Computed properties of SrSc2HfO6 (Pmc21)

This crystal was derived from SrSc2TiO6 (Pmc21; itself made from GdScO3 by substitution) by replacing Ti by Hf.

PBEsol: plane-wave DFT, gave the structure
HSE06: hybrid DFT, at the PBEsol geometry
MACE-MPA-0: machine-learned potential, relaxed for itself

Computing times, on virtual CPUs of a shared Intel Xeon (Granite Rapids) server
Method | k-points | One run
PBEsol | 4×6×5 | 1.7 min on 1 CPU
r2SCAN | 4×6×5 | 2.8 min on 1 CPU
HSE06 | 2×3×3 | 4.6 min on 2 CPUs
MACE-MPA-0 | n/a | under 1 s on 1 CPU
One run is the wall time to compute the 20-atom cell from scratch, at fixed geometry with those k-points, plus any analysis of its bands, orbitals and charges, which differs between methods.

The HSE06 k-mesh misses a band edge, which was reached by a step of 0.10 eV along the PBEsol bands.

{"space_group": "Pmc21 (No. 26)", "abc_angstrom": [8.074, 5.317, 5.578], "angles": [90, 90, 90], "sites": [["O", "4c", 0.344, 0.4438, 0.311], ["O", "4c", 0.2454, 0.1059, 0.6632], ["O", "2a", 0, 0.289, 0.0302], ["O", "2b", 0.5, 0.0973, 0.9375], ["Sc", "4c", 0.2594, 0.236, 0.0102], ["Hf", "2b", 0.5, 0.7357, 0.0826], ["Sr", "2a", 0, 0.2503, 0.4809]]}

Sr has 4 O at 2.36 to 2.52 Å; Hf has 8 O at 2.09 to 2.37 Å; Sc has 6 O at 2.01 to 2.14 Å.

At 0 K, MACE-MPA-0 finds no imaginary vibration in a supercell of 80 atoms.

Band gap (eV): PBEsol gives 3.82, HSE06 gives 5.61
Formation energy (eV/atom): PBEsol gives −3.428, MACE-MPA-0 gives −3.494
Volume per atom (Å³): PBEsol gives 11.97, MACE-MPA-0 gives 12.43
Bulk modulus (GPa): MACE-MPA-0 gives 156
Harmonic-mean electron mass (m_e): PBEsol gives 1.317

In PBEsol the gap is indirect; the valence edge is mainly O p; the conduction edge is mainly Sc d and Hf d.